Relaxed structures: HfZr3O8

Biaxial strain was applied to HfZr3O8 in the (001) plane. Positive strain is tensile. Indices refer to the conventional cell of the ordered crystal (Amm2). On the tetragonal axes of the simpler crystal in which Zr and Hf aren't told apart, (001) is of the type {001}. The atoms and the rest of the lattice relaxed, so that the only stress is the imposed one.

HfZr3O8 (Amm2), -0.5% biaxial strain in the (001) plane, relaxed in PBE (VASP):
{"group": "Amm2", "cell": {"a": 3.597, "b": 7.19, "c": 10.558}, "sites": [["Hf", "2a", 0, 0, 0.5007], ["O", "2b", 0.5, 0, 0.0978], ["O", "2b", 0.5, 0, 0.348], ["O", "2b", 0.5, 0, 0.5958], ["O", "2b", 0.5, 0, 0.8476], ["O", "4d", 0, 0.2474, 0.6522], ["O", "4d", 0, 0.2485, 0.4032], ["Zr", "2a", 0, 0, 0.9994], ["Zr", "4e", 0.5, 0.2497, 0.25]]}

HfZr3O8 (Amm2), -1% biaxial strain in the (001) plane, relaxed in PBE (VASP):
{"group": "Amm2", "cell": {"a": 3.579, "b": 7.154, "c": 10.583}, "sites": [["Hf", "2a", 0, 0, 0.5007], ["O", "2b", 0.5, 0, 0.0982], ["O", "2b", 0.5, 0, 0.3483], ["O", "2b", 0.5, 0, 0.596], ["O", "2b", 0.5, 0, 0.8479], ["O", "4d", 0, 0.2475, 0.6519], ["O", "4d", 0, 0.2485, 0.4029], ["Zr", "2a", 0, 0, 0.9994], ["Zr", "4e", 0.5, 0.2497, 0.25]]}

HfZr3O8 (Amm2), -1.5% biaxial strain in the (001) plane, relaxed in PBE (VASP):
{"group": "Amm2", "cell": {"a": 3.561, "b": 7.118, "c": 10.609}, "sites": [["Hf", "2a", 0, 0, 0.5007], ["O", "2b", 0.5, 0, 0.0985], ["O", "2b", 0.5, 0, 0.3486], ["O", "2b", 0.5, 0, 0.5963], ["O", "2b", 0.5, 0, 0.8482], ["O", "4d", 0, 0.2475, 0.6516], ["O", "4d", 0, 0.2486, 0.4026], ["Zr", "2a", 0, 0, 0.9994], ["Zr", "4e", 0.5, 0.2497, 0.25]]}

HfZr3O8 (Amm2), -1.5% biaxial strain in the (001) plane, other dimensions held, relaxed in PBE (VASP):
{"group": "Amm2", "cell": {"a": 3.561, "b": 7.118, "c": 10.536}, "sites": [["Hf", "2a", 0, 0, 0.5006], ["O", "2b", 0.5, 0, 0.0995], ["O", "2b", 0.5, 0, 0.3497], ["O", "2b", 0.5, 0, 0.5974], ["O", "2b", 0.5, 0, 0.8492], ["O", "4d", 0, 0.2476, 0.6505], ["O", "4d", 0, 0.2486, 0.4015], ["Zr", "2a", 0, 0, 0.9995], ["Zr", "4e", 0.5, 0.2497, 0.25]]}
